Relaxed structures: YPo

In YPo, a fraction x of the Po atoms was replaced by Te. Every composition used one cell of 8 atoms with 4 of these sites, and the atoms and the lattice relaxed.

YPo (Fm-3m), relaxed in optB86b-vdW (VASP):
{"group": "Fm-3m", "cell": {"a": 6.291}, "sites": [["Po", "4b", 0, 0, 0.5], ["Y", "4a", 0, 0, 0]]}

YPo (Fm-3m), relaxed in optPBE-vdW (VASP):
{"group": "Fm-3m", "cell": {"a": 6.363}, "sites": [["Po", "4b", 0, 0, 0.5], ["Y", "4a", 0, 0, 0]]}

YPo (Fm-3m), relaxed in r2SCAN+SOC (our DFT code):
{"group": "Fm-3m", "cell": {"a": 6.336}, "sites": [["Po", "4b", 0, 0, 0.5], ["Y", "4a", 0, 0, 0]]}

YPo (Fm-3m), relaxed in HSE06 (our DFT code):
{"group": "Fm-3m", "cell": {"a": 6.309}, "sites": [["Po", "4b", 0, 0, 0.5], ["Y", "4a", 0, 0, 0]]}

YPo (Fm-3m), relaxed in rev-vdW-DF2 (CP2K):
{"group": "Fm-3m", "cell": {"a": 6.328}, "sites": [["Po", "4b", 0, 0, 0.5], ["Y", "4a", 0, 0, 0]]}

Y4Po3Te (Pm-3m), relaxed in PBEsol (our DFT code):
{"group": "Pm-3m", "cell": {"a": 6.211}, "sites": [["Po", "3d", 0, 0, 0.5], ["Te", "1b", 0.5, 0.5, 0.5], ["Y", "1a", 0, 0, 0], ["Y", "3c", 0, 0.5, 0.5]]}

Y4Po3Te (Pm-3m), relaxed in r2SCAN+SOC (our DFT code):
{"group": "Pm-3m", "cell": {"a": 6.293}, "sites": [["Po", "3d", 0, 0, 0.5], ["Te", "1b", 0.5, 0.5, 0.5], ["Y", "1a", 0, 0, 0], ["Y", "3c", 0, 0.5, 0.5]]}

Y4Po3Te (Pm-3m), relaxed in HSE06 (our DFT code):
{"group": "Pm-3m", "cell": {"a": 6.266}, "sites": [["Po", "3d", 0, 0, 0.5], ["Te", "1b", 0.5, 0.5, 0.5], ["Y", "1a", 0, 0, 0], ["Y", "3c", 0, 0.5, 0.5]]}

Y4Po3Te (Pm-3m), relaxed in rev-vdW-DF2 (CP2K):
{"group": "Pm-3m", "cell": {"a": 6.285}, "sites": [["Po", "3d", 0, 0, 0.5], ["Te", "1b", 0.5, 0.5, 0.5], ["Y", "1a", 0, 0, 0], ["Y", "3c", 0, 0.5, 0.5]]}

Y2PoTe (P4/mmm), relaxed in r2SCAN (our DFT code):
{"group": "P4/mmm", "cell": {"a": 4.421, "c": 6.252}, "sites": [["Po", "1b", 0, 0, 0.5], ["Te", "1c", 0.5, 0.5, 0], ["Y", "1a", 0, 0, 0], ["Y", "1d", 0.5, 0.5, 0.5]]}

Y2PoTe (P4/mmm), relaxed in PBEsol (our DFT code):
{"group": "P4/mmm", "cell": {"a": 4.361, "c": 6.168}, "sites": [["Po", "1b", 0, 0, 0.5], ["Te", "1c", 0.5, 0.5, 0], ["Y", "1a", 0, 0, 0], ["Y", "1d", 0.5, 0.5, 0.5]]}

Y2PoTe (P4/mmm), relaxed in optB86b-vdW (VASP):
{"group": "P4/mmm", "cell": {"a": 4.39, "c": 6.209}, "sites": [["Po", "1b", 0, 0, 0.5], ["Te", "1c", 0.5, 0.5, 0], ["Y", "1a", 0, 0, 0], ["Y", "1d", 0.5, 0.5, 0.5]]}

Y2PoTe (P4/mmm), relaxed in optPBE-vdW (VASP):
{"group": "P4/mmm", "cell": {"a": 4.439, "c": 6.278}, "sites": [["Po", "1b", 0, 0, 0.5], ["Te", "1c", 0.5, 0.5, 0], ["Y", "1a", 0, 0, 0], ["Y", "1d", 0.5, 0.5, 0.5]]}

Y2PoTe (P4/mmm), relaxed in r2SCAN+SOC (our DFT code):
{"group": "P4/mmm", "cell": {"a": 4.42, "c": 6.25}, "sites": [["Po", "1b", 0, 0, 0.5], ["Te", "1c", 0.5, 0.5, 0], ["Y", "1a", 0, 0, 0], ["Y", "1d", 0.5, 0.5, 0.5]]}

Y2PoTe (P4/mmm), relaxed in HSE06 (our DFT code):
{"group": "P4/mmm", "cell": {"a": 4.401, "c": 6.224}, "sites": [["Po", "1b", 0, 0, 0.5], ["Te", "1c", 0.5, 0.5, 0], ["Y", "1a", 0, 0, 0], ["Y", "1d", 0.5, 0.5, 0.5]]}

Y2PoTe (P4/mmm), relaxed in rev-vdW-DF2 (CP2K):
{"group": "P4/mmm", "cell": {"a": 4.414, "c": 6.242}, "sites": [["Po", "1b", 0, 0, 0.5], ["Te", "1c", 0.5, 0.5, 0], ["Y", "1a", 0, 0, 0], ["Y", "1d", 0.5, 0.5, 0.5]]}

Y4PoTe3 (Pm-3m), relaxed in PBEsol (our DFT code):
{"group": "Pm-3m", "cell": {"a": 6.125}, "sites": [["Po", "1a", 0, 0, 0], ["Te", "3c", 0, 0.5, 0.5], ["Y", "1b", 0.5, 0.5, 0.5], ["Y", "3d", 0, 0, 0.5]]}

Y4PoTe3 (Pm-3m), relaxed in r2SCAN+SOC (our DFT code):
{"group": "Pm-3m", "cell": {"a": 6.208}, "sites": [["Po", "1a", 0, 0, 0], ["Te", "3c", 0, 0.5, 0.5], ["Y", "1b", 0.5, 0.5, 0.5], ["Y", "3d", 0, 0, 0.5]]}

Y4PoTe3 (Pm-3m), relaxed in HSE06 (our DFT code):
{"group": "Pm-3m", "cell": {"a": 6.181}, "sites": [["Po", "1a", 0, 0, 0], ["Te", "3c", 0, 0.5, 0.5], ["Y", "1b", 0.5, 0.5, 0.5], ["Y", "3d", 0, 0, 0.5]]}

Y4PoTe3 (Pm-3m), relaxed in rev-vdW-DF2 (CP2K):
{"group": "Pm-3m", "cell": {"a": 6.199}, "sites": [["Po", "1a", 0, 0, 0], ["Te", "3c", 0, 0.5, 0.5], ["Y", "1b", 0.5, 0.5, 0.5], ["Y", "3d", 0, 0, 0.5]]}

YTe (Fm-3m), relaxed in optPBE-vdW (VASP):
{"group": "Fm-3m", "cell": {"a": 6.192}, "sites": [["Te", "4b", 0, 0, 0.5], ["Y", "4a", 0, 0, 0]]}

YTe (Fm-3m), relaxed in r2SCAN+SOC (our DFT code):
{"group": "Fm-3m", "cell": {"a": 6.166}, "sites": [["Te", "4b", 0, 0, 0.5], ["Y", "4a", 0, 0, 0]]}

YTe (Fm-3m), relaxed in rev-vdW-DF2 (CP2K):
{"group": "Fm-3m", "cell": {"a": 6.155}, "sites": [["Te", "4b", 0, 0, 0.5], ["Y", "4a", 0, 0, 0]]}
